Relaxed structures: Sr2In2GaPb

In Sr2In2GaPb, every Ga atom was replaced by Al or Sn. Each began in the structure of Sr2In2GaPb, and the atoms and the lattice relaxed within its symmetry.

Sr2In2SnPb (P3m1), held on the lattice of Sr2In2GaPb, relaxed in PBE (GPAW) (doubtful):
{"group": "P3m1", "cell": {"a": 4.817, "c": 9.423}, "sites": [["In", "1a", 0, 0, 0.9776], ["In", "1c", "2/3", "1/3", 0.4697], ["Pb", "1c", "2/3", "1/3", 0.8729], ["Sn", "1a", 0, 0, 0.3767], ["Sr", "1b", "1/3", "2/3", 0.1738], ["Sr", "1b", "1/3", "2/3", 0.6692]]}
